Relaxed structures: CaMg14Zr

One point defect at a time was put into CaMg14Zr: Mg vacancy (site 1 of 5); Zr-on-Mg antisite (site 4 of 5); O interstitial. The perfect cell has 32 atoms. Its lattice was held, and the atoms relaxed.

A neutral Mg vacancy (site 1 of 5) in CaMg14Zr (P4/mmm), 32-atom cell, relaxed in r2SCAN:
{"group": "I4/mmm", "cell": {"a": 9.189, "c": 17.775}, "sites": [["Ca", "4e", 0, 0, 0.2444], ["Mg", "2a", 0, 0, 0], ["Mg", "4c", 0, 0.5, 0], ["Mg", "8f", 0.25, 0.25, 0.25], ["Mg", "8h", 0.2489, 0.2489, 0.5], ["Mg", "16n", 0, 0.2542, 0.3773], ["Mg", "16n", 0, 0.2645, 0.1213], ["Zr", "4d", 0, 0.5, 0.25]]}

A neutral Mg vacancy (site 1 of 5) in CaMg14Zr (P4/mmm), 32-atom cell, relaxed in PBEsol:
{"group": "I4/mmm", "cell": {"a": 9.098, "c": 17.92}, "sites": [["Ca", "4e", 0, 0, 0.2444], ["Mg", "2a", 0, 0, 0], ["Mg", "4c", 0, 0.5, 0], ["Mg", "8f", 0.25, 0.25, 0.25], ["Mg", "8h", 0.2465, 0.2465, 0.5], ["Mg", "16n", 0, 0.254, 0.3757], ["Mg", "16n", 0, 0.2642, 0.1221], ["Zr", "4d", 0, 0.5, 0.25]]}

A neutral Zr-on-Mg antisite (site 4 of 5) in CaMg14Zr (P4/mmm), 32-atom cell, relaxed in r2SCAN:
{"group": "Fmmm", "cell": {"a": 12.995, "b": 12.995, "c": 17.775}, "sites": [["Ca", "8h", 0, 0.2481, 0], ["Mg", "4a", 0, 0, 0], ["Mg", "8c", 0, 0.25, 0.25], ["Mg", "8d", 0.25, 0, 0.25], ["Mg", "8e", 0.25, 0.25, 0], ["Mg", "8f", 0.25, 0.25, 0.25], ["Mg", "8i", 0, 0, 0.2524], ["Mg", "32p", 0.1275, 0.1208, 0.373], ["Mg", "32p", 0.1299, 0.1199, 0.1291], ["Zr", "4b", 0, 0, 0.5], ["Zr", "8g", 0.2468, 0, 0.5]]}

A neutral Zr-on-Mg antisite (site 4 of 5) in CaMg14Zr (P4/mmm), 32-atom cell, relaxed in PBEsol:
{"group": "Fmmm", "cell": {"a": 12.867, "b": 12.867, "c": 17.92}, "sites": [["Ca", "8h", 0, 0.2485, 0], ["Mg", "4a", 0, 0, 0], ["Mg", "8c", 0, 0.25, 0.25], ["Mg", "8d", 0.25, 0, 0.25], ["Mg", "8e", 0.25, 0.25, 0], ["Mg", "8f", 0.25, 0.25, 0.25], ["Mg", "8i", 0, 0, 0.2509], ["Mg", "32p", 0.1265, 0.1206, 0.374], ["Mg", "32p", 0.1306, 0.1202, 0.1274], ["Zr", "4b", 0, 0, 0.5], ["Zr", "8g", 0.245, 0, 0.5]]}

A neutral O interstitial in CaMg14Zr (P4/mmm), 32-atom cell, relaxed in r2SCAN:
{"group": "Imm2", "cell": {"a": 9.189, "b": 17.775, "c": 9.189}, "sites": [["Ca", "2a", 0, 0, 0.0019], ["Ca", "2b", 0, 0.5, 0.9976], ["Mg", "4c", 0.2489, 0.5, 0.7522], ["Mg", "4c", 0.249, 0, 0.7488], ["Mg", "4d", 0, 0.1271, 0.2596], ["Mg", "4d", 0, 0.1278, 0.74], ["Mg", "4d", 0, 0.2506, 0.501], ["Mg", "4d", 0, 0.251, 0.9997], ["Mg", "4d", 0, 0.3711, 0.2584], ["Mg", "4d", 0, 0.3739, 0.743], ["Mg", "8e", 0.2394, 0.1289, 0.5031], ["Mg", "8e", 0.2411, 0.3714, 0.4964], ["Mg", "8e", 0.248, 0.252, 0.7496], ["O", "2b", 0, 0.5, 0.7459], ["Zr", "2a", 0, 0, 0.499], ["Zr", "2b", 0, 0.5, 0.5033]]}

A neutral O interstitial in CaMg14Zr (P4/mmm), 32-atom cell, relaxed in PBEsol:
{"group": "Imm2", "cell": {"a": 9.098, "b": 17.92, "c": 9.098}, "sites": [["Ca", "2a", 0, 0, 0.0012], ["Ca", "2b", 0, 0.5, 0.9968], ["Mg", "4c", 0.2491, 0, 0.7489], ["Mg", "4c", 0.2491, 0, 0.2523], ["Mg", "4d", 0, 0.1259, 0.259], ["Mg", "4d", 0, 0.1266, 0.7399], ["Mg", "4d", 0, 0.2504, 0.5003], ["Mg", "4d", 0, 0.2506, 0.0007], ["Mg", "4d", 0, 0.3729, 0.2585], ["Mg", "4d", 0, 0.3732, 0.7435], ["Mg", "8e", 0.2399, 0.1276, 0.502], ["Mg", "8e", 0.2415, 0.3726, 0.4977], ["Mg", "8e", 0.2486, 0.2511, 0.7496], ["O", "2b", 0, 0.5, 0.7454], ["Zr", "2a", 0, 0, 0.4987], ["Zr", "2b", 0, 0.5, 0.5045]]}
